Computed properties of Ti4IrNi3Si4 (Pm)

The starting structure is that of TiNiSi (Pnma), with 1/4 of the Ni replaced by Ir in one ordered arrangement.

How was it computed?
Structure relaxed by r2SCAN in our DFT code. Also run on that structure: optB86b-vdW (VASP). Relaxed separately: the machine-learned potential MACE-MPA-0.

Computing times, on virtual CPUs of a shared Intel Xeon (Granite Rapids) server
Method | k-points | One run
r2SCAN (our DFT code) | 6×9×5 | 2.7 min on 6 CPUs
r2SCAN (VASP) | 6×9×5 | not given
optB86b-vdW (VASP) | 6×9×5 | not given
r2SCAN+rVV10 (our DFT code) | 6×9×5 | 8.7 min on 2 CPUs
MACE-MPA-0 | n/a | under 1 s on 1 CPU
One run is the wall time to compute the 12-atom cell from scratch, at fixed geometry with those k-points, plus any analysis of its bands, orbitals and charges, which differs between methods.

The properties listed below are for a state with no moment on Ni. The density of states is a broadened average over interpolated bands, and can be 20% or more from the value at the Fermi level itself.

Where are the atoms?
data_Ti4IrNi3Si4
_symmetry_space_group_name_H-M 'Pm'
_symmetry_Int_Tables_number 6
_cell_length_a 6.179
_cell_length_b 3.674
_cell_length_c 7.06
_cell_angle_alpha 90
_cell_angle_beta 90.13
_cell_angle_gamma 90
loop_
_atom_site_label
_atom_site_fract_x
_atom_site_fract_y
_atom_site_fract_z
Si1 0.7687 0.5 0.3787
Si2 0.2276 0 0.6129
Si3 0.2637 0.5 0.1325
Si4 0.7372 0 0.8753
Ti1 0.0265 0.5 0.8215
Ti2 0.9713 0 0.1818
Ti3 0.5216 0.5 0.6771
Ti4 0.4811 0 0.3196
Ni1 0.1396 0.5 0.4404
Ni2 0.8573 0 0.5596
Ni3 0.6495 0.5 0.0632
Ir1 0.356 0 0.9375

What is known of its stability?
At 0 K, MACE-MPA-0 finds no imaginary vibration in a supercell of 48 atoms.

What does the calculation predict?
Property | r2SCAN | MACE-MPA-0 | optB86b-vdW
Formation energy (eV/atom) | −0.911 | −0.882 | n/a
Volume per atom (Å³) | 13.36 | 13.63 | n/a
Bulk modulus (GPa) | n/a | 167 | n/a
Density of states within 0.4 eV of E_F (states/eV per atom) | 0.57 | n/a | 0.63

It has no band gap in r2SCAN, and the states at the Fermi level are mainly Ti d and Ni d.